Crystal record: Sc2CdSi2 (P4/mbm)

This crystal was modelled from Sc2AgSi2 (P4/mbm) by replacing Ag by Cd.

r2SCAN: meta-GGA DFT (our DFT code), gave the structure
HSE06: hybrid DFT (our DFT code), relaxed for itself
PBEsol: plane-wave DFT (our DFT code), relaxed for itself

Computing times, on virtual CPUs of a shared AMD EPYC server
Method | k-points | One run
r2SCAN (our DFT code) | 5×5×7 | 40 s on 1 CPU
PBEsol (our DFT code) | 5×5×7 | 22 s on 1 CPU
SCAN (VASP) | 5×5×7 | not given
MS0 (VASP) | 5×5×7 | not given
HSE06 (our DFT code) | 5×5×7 | 38 s on 4 CPUs
One run is the wall time to compute the 10-atom cell from scratch, at fixed geometry with those k-points, plus any analysis of its bands, orbitals and charges, which differs between methods.

The resistivity is only the part that phonons cause in a perfect, ordered crystal, by the Boltzmann equation with harmonic phonons and no thermal expansion. In tests, half of 74 compounds measured 1.1 to 2 times r2SCAN's value, or 1.2 to 2.1 times PBEsol's, in part from their defects. A quarter measured more, carbides often several times as much, and a few about a third less than was computed. The mean over directions is the inverse of the mean conductivity, and is near a polycrystal's value. HSE06 tends to make a metal's bands too wide and its moments too large, so a GGA is often nearer to measurement. The density of states is a broadened average over interpolated bands, and can be 20% or more from the value at the Fermi level itself.

The crystal is tetragonal, P4/mbm (No. 127), with a = 6.868 Å, c = 3.923 Å. Its sites are Si 4h (0.119, 0.381, 1/2); Sc 4g (0.324, 0.176, 0); Cd 2b (0, 0, 1/2).

Formation energy (eV/atom): r2SCAN gives −0.666, HSE06 gives −0.674, PBEsol gives −0.692
Volume per atom (Å³): r2SCAN gives 18.50, HSE06 gives 18.49, PBEsol gives 17.95
Resistivity from phonons at 300 K (mean over directions), in μΩ cm: r2SCAN gives 27.9, PBEsol gives 25.9
Bulk modulus (GPa): PBEsol gives 99
Density of states at E_F (states/eV per atom): r2SCAN gives 0.33, HSE06 gives 0.28, PBEsol gives 0.35
Shear modulus (GPa): PBEsol gives 66

It has no band gap in r2SCAN, and the states at the Fermi level are mainly Sc d and Si p. It has none in HSE06 either.

At 0 K, r2SCAN finds no imaginary vibration in a supercell of 120 atoms.